Relaxed structures: LaRuIn4

Films of LaRuIn4 with (001) faces were cut to different thicknesses. Each has the bulk's composition, and bare surfaces. Indices refer to the conventional cell of the ordered crystal (Pmma). The in-plane lattice was held at the bulk's, and all atoms relaxed.

LaRuIn4 (Pmma), relaxed in PBEsol:
{"group": "Pmma", "cell": {"a": 8.434, "b": 4.402, "c": 7.397}, "sites": [["In", "2a", 0, 0, 0], ["In", "2f", 0.25, 0.5, 0.0537], ["In", "4j", 0.0634, 0.5, 0.6868], ["La", "2e", 0.25, 0, 0.3906], ["Ru", "2e", 0.25, 0, 0.7946]]}

The (001) surface of LaRuIn4 (Pmma), 7.4 Å film, relaxed in r2SCAN:
12
Lattice="8.5151 0 0 0 4.4475 0 0 0 18.7789" pbc="T T F"
La 2.129 0 6.768
In 4.827 2.224 6.863
In 7.945 2.224 6.863
Ru 6.386 0 7.853
In 2.129 2.224 9.15
In 0 0 9.389
In 4.258 0 9.389
In 6.386 2.224 9.629
Ru 2.129 0 10.926
In 0.57 2.224 11.916
In 3.688 2.224 11.916
La 6.386 0 12.01

The (001) surface of LaRuIn4 (Pmma), 7.4 Å film, relaxed in PBEsol:
12
Lattice="8.4344 0 0 0 4.4019 0 0 0 18.7789" pbc="T T F"
La 2.109 0 6.801
In 4.762 2.201 6.891
In 7.889 2.201 6.891
Ru 6.326 0 7.844
In 2.109 2.201 9.145
In 0 0 9.389
In 4.217 0 9.389
In 6.326 2.201 9.634
Ru 2.109 0 10.935
In 0.545 2.201 11.888
In 3.672 2.201 11.888
La 6.326 0 11.978

The (001) surface of LaRuIn4 (Pmma), 14.8 Å film, relaxed in r2SCAN:
24
Lattice="8.5151 0 0 0 4.4475 0 0 0 26.1758" pbc="T T F"
La 2.129 0 6.698
In 4.839 2.224 6.84
In 7.934 2.224 6.84
Ru 6.386 0 7.788
In 2.129 2.224 9.027
In 4.28 0 9.338
In 8.493 0 9.338
In 6.386 2.224 9.667
Ru 2.129 0 10.864
In 0.527 2.224 11.681
In 3.731 2.224 11.681
La 6.386 0 12.316
La 2.129 0 13.86
In 4.784 2.224 14.495
In 7.988 2.224 14.495
Ru 6.386 0 15.312
In 2.129 2.224 16.509
In 0.022 0 16.838
In 4.235 0 16.838
In 6.386 2.224 17.149
Ru 2.129 0 18.388
In 0.581 2.224 19.336
In 3.676 2.224 19.336
La 6.386 0 19.478

The (001) surface of LaRuIn4 (Pmma), 14.8 Å film, relaxed in PBEsol:
24
Lattice="8.4344 0 0 0 4.4019 0 0 0 26.1758" pbc="T T F"
La 2.109 0 6.761
In 4.771 2.201 6.898
In 7.881 2.201 6.898
Ru 6.326 0 7.816
In 2.109 2.201 9.056
In 4.236 0 9.37
In 8.416 0 9.37
In 6.326 2.201 9.701
Ru 2.109 0 10.908
In 0.513 2.201 11.703
In 3.705 2.201 11.703
La 6.326 0 12.314
La 2.109 0 13.862
In 4.73 2.201 14.473
In 7.922 2.201 14.473
Ru 6.326 0 15.268
In 2.109 2.201 16.475
In 0.018 0 16.806
In 4.199 0 16.806
In 6.326 2.201 17.12
Ru 2.109 0 18.36
In 0.553 2.201 19.278
In 3.664 2.201 19.278
La 6.326 0 19.414

The (001) surface of LaRuIn4 (Pmma), 22.2 Å film, relaxed in r2SCAN:
36
Lattice="8.5151 0 0 0 4.4475 0 0 0 33.5726" pbc="T T F"
La 2.129 0 6.668
In 4.842 2.224 6.803
In 7.93 2.224 6.803
Ru 6.386 0 7.756
In 2.129 2.224 8.991
In 4.284 0 9.305
In 8.489 0 9.305
In 6.386 2.224 9.632
Ru 2.129 0 10.817
In 0.535 2.224 11.655
In 3.722 2.224 11.655
La 6.386 0 12.262
La 2.129 0 13.852
In 4.804 2.224 14.466
In 7.969 2.224 14.466
Ru 6.386 0 15.267
In 2.129 2.224 16.388
In 0 0 16.786
In 4.258 0 16.786
In 6.386 2.224 17.185
Ru 2.129 0 18.306
In 0.546 2.224 19.107
In 3.711 2.224 19.107
La 6.386 0 19.721
La 2.129 0 21.311
In 4.793 2.224 21.918
In 7.98 2.224 21.918
Ru 6.386 0 22.756
In 2.129 2.224 23.94
In 0.026 0 24.268
In 4.232 0 24.268
In 6.386 2.224 24.582
Ru 2.129 0 25.817
In 0.585 2.224 26.77
In 3.673 2.224 26.77
La 6.386 0 26.905

The (001) surface of LaRuIn4 (Pmma), 22.2 Å film, relaxed in PBEsol:
36
Lattice="8.4344 0 0 0 4.4019 0 0 0 33.5726" pbc="T T F"
La 2.109 0 6.759
In 4.773 2.201 6.888
In 7.879 2.201 6.888
Ru 6.326 0 7.81
In 2.109 2.201 9.047
In 4.238 0 9.363
In 8.414 0 9.363
In 6.326 2.201 9.694
Ru 2.109 0 10.892
In 0.519 2.201 11.705
In 3.698 2.201 11.705
La 6.326 0 12.289
La 2.109 0 13.878
In 4.747 2.201 14.474
In 7.905 2.201 14.474
Ru 6.326 0 15.259
In 2.109 2.201 16.386
In 0 0 16.786
In 4.217 0 16.786
In 6.326 2.201 17.186
Ru 2.109 0 18.313
In 0.53 2.201 19.098
In 3.687 2.201 19.098
La 6.326 0 19.695
La 2.109 0 21.284
In 4.736 2.201 21.868
In 7.916 2.201 21.868
Ru 6.326 0 22.681
In 2.109 2.201 23.879
In 0.02 0 24.21
In 4.197 0 24.21
In 6.326 2.201 24.525
Ru 2.109 0 25.763
In 0.556 2.201 26.685
In 3.661 2.201 26.685
La 6.326 0 26.814
